Relaxed structures: Al

Films of Al with (11-20) faces were cut to different thicknesses. Each has the bulk's composition, and bare surfaces. The in-plane lattice was held at the bulk's, and all atoms relaxed.

The (11-20) surface of Al (P63/mmc), 4.3 Å film, relaxed in PBE (VASP):
6
Lattice="4.7033 0 0 0 4.9484 0 0 0 15.864" pbc="T T F"
Al 3.527 0.687 6.544
Al 1.176 4.261 6.544
Al 1.176 1.749 7.932
Al 3.527 3.2 7.932
Al 3.527 0.687 9.32
Al 1.176 4.261 9.32

The (11-20) surface of Al (P63/mmc), 10.0 Å film, relaxed in PBE (VASP):
14
Lattice="4.7033 0 0 0 4.9484 0 0 0 21.5921" pbc="T T F"
Al 3.527 0.736 6.621
Al 1.176 4.213 6.621
Al 1.176 1.702 7.901
Al 3.527 3.246 7.901
Al 3.527 0.806 9.394
Al 1.176 4.142 9.394
Al 1.176 1.634 10.796
Al 3.527 3.314 10.796
Al 3.527 0.806 12.198
Al 1.176 4.142 12.198
Al 1.176 1.702 13.691
Al 3.527 3.246 13.691
Al 3.527 0.736 14.971
Al 1.176 4.213 14.971

The (11-20) surface of Al (P63/mmc), 15.8 Å film, relaxed in PBE (VASP):
22
Lattice="4.7033 0 0 0 4.9484 0 0 0 27.3202" pbc="T T F"
Al 3.527 0.733 6.608
Al 1.176 4.215 6.608
Al 1.176 1.704 7.896
Al 3.527 3.244 7.896
Al 3.527 0.81 9.41
Al 1.176 4.138 9.41
Al 1.176 1.648 10.791
Al 3.527 3.301 10.791
Al 3.527 0.822 12.248
Al 1.176 4.126 12.248
Al 1.176 1.643 13.66
Al 3.527 3.305 13.66
Al 3.527 0.822 15.072
Al 1.176 4.126 15.072
Al 1.176 1.648 16.529
Al 3.527 3.301 16.529
Al 3.527 0.81 17.91
Al 1.176 4.138 17.91
Al 1.176 1.704 19.424
Al 3.527 3.244 19.424
Al 3.527 0.733 20.713
Al 1.176 4.215 20.713

The (11-20) surface of Al (P63/mmc), 21.5 Å film, relaxed in PBE (VASP):
30
Lattice="4.7033 0 0 0 4.9484 0 0 0 33.0483" pbc="T T F"
Al 3.527 0.731 6.656
Al 1.176 4.217 6.656
Al 1.176 1.707 7.927
Al 3.527 3.241 7.927
Al 3.527 0.808 9.446
Al 1.176 4.141 9.446
Al 1.176 1.65 10.828
Al 3.527 3.299 10.828
Al 3.527 0.83 12.275
Al 1.176 4.118 12.275
Al 1.176 1.647 13.681
Al 3.527 3.302 13.681
Al 3.527 0.826 15.105
Al 1.176 4.123 15.105
Al 1.176 1.652 16.524
Al 3.527 3.297 16.524
Al 3.527 0.826 17.943
Al 1.176 4.123 17.943
Al 1.176 1.647 19.367
Al 3.527 3.302 19.367
Al 3.527 0.83 20.774
Al 1.176 4.118 20.774
Al 1.176 1.65 22.22
Al 3.527 3.299 22.22
Al 3.527 0.808 23.603
Al 1.176 4.141 23.603
Al 1.176 1.707 25.122
Al 3.527 3.241 25.122
Al 3.527 0.731 26.392
Al 1.176 4.217 26.392
